Relaxed structures: CuInSnO4

In CuInSnO4, every Cu atom was replaced by Li, Na, Ag or Au. Each began in the structure of CuInSnO4, and the atoms and the lattice relaxed within its symmetry.

CuInSnO4 (Pmc21), unstable to distortion according to a learned potential, relaxed in PBE:
{"group": "Pmc2_1", "cell": {"a": 3.264, "b": 5.393, "c": 10.442}, "sites": [["Cu", "2b", 0.5, 0.1996, 0.8667], ["In", "2b", 0.5, 0.236, 0.2061], ["O", "2a", 0, 0.0434, 0.3323], ["O", "2a", 0, 0.435, 0.1275], ["O", "2b", 0.5, 0.083, 0.5756], ["O", "2b", 0.5, 0.4492, 0.3944], ["Sn", "2a", 0, 0.2801, 0.4974]]}

NaInSnO4 (Pmc21), relaxed in PBE:
{"group": "Pmc2_1", "cell": {"a": 3.238, "b": 5.609, "c": 10.088}, "sites": [["In", "2b", 0.5, 0.2807, 0.2081], ["Na", "2b", 0.5, 0.2131, 0.8238], ["O", "2a", 0, 0.0837, 0.311], ["O", "2a", 0, 0.467, 0.6666], ["O", "2b", 0.5, 0.0188, 0.5652], ["O", "2b", 0.5, 0.4365, 0.4243], ["Sn", "2a", 0, 0.2429, 0.5009]]}

AgInSnO4 (Pmc21), unstable to distortion according to a learned potential, relaxed in PBE:
{"group": "Pmc2_1", "cell": {"a": 3.259, "b": 5.829, "c": 10.136}, "sites": [["Ag", "2b", 0.5, 0.214, 0.8603], ["In", "2b", 0.5, 0.2475, 0.2028], ["O", "2a", 0, 0.0803, 0.3213], ["O", "2a", 0, 0.4513, 0.1299], ["O", "2b", 0.5, 0.0798, 0.5818], ["O", "2b", 0.5, 0.4257, 0.4025], ["Sn", "2a", 0, 0.2712, 0.5014]]}

AuInSnO4 (Pmc21), unstable to distortion according to a learned potential, relaxed in PBE:
{"group": "Pmc2_1", "cell": {"a": 3.242, "b": 5.904, "c": 10.111}, "sites": [["Au", "2b", 0.5, 0.2243, 0.8674], ["In", "2b", 0.5, 0.2403, 0.1966], ["O", "2a", 0, 0.0843, 0.3229], ["O", "2a", 0, 0.4444, 0.1275], ["O", "2b", 0.5, 0.0944, 0.5845], ["O", "2b", 0.5, 0.4274, 0.3982], ["Sn", "2a", 0, 0.277, 0.5029]]}

NaInSnO4 (Pmc21), held on the lattice of CuInSnO4, relaxed in r2SCAN:
{"group": "Pmc2_1", "cell": {"a": 3.21, "b": 5.347, "c": 10.254}, "sites": [["In", "2b", 0.5, 0.2819, 0.2098], ["Na", "2b", 0.5, 0.2136, 0.8217], ["O", "2a", 0, 0.0833, 0.3125], ["O", "2a", 0, 0.4613, 0.6658], ["O", "2b", 0.5, 0.0116, 0.5641], ["O", "2b", 0.5, 0.4381, 0.426], ["Sn", "2a", 0, 0.2404, 0.5]]}

NaInSnO4 (Pmc21), held on the lattice of CuInSnO4, relaxed in PBE:
{"group": "Pmc2_1", "cell": {"a": 3.264, "b": 5.393, "c": 10.442}, "sites": [["In", "2b", 0.5, 0.2804, 0.2097], ["Na", "2b", 0.5, 0.2123, 0.8249], ["O", "2a", 0, 0.0828, 0.3125], ["O", "2a", 0, 0.4648, 0.6645], ["O", "2b", 0.5, 0.0121, 0.5634], ["O", "2b", 0.5, 0.4378, 0.4254], ["Sn", "2a", 0, 0.242, 0.4996]]}
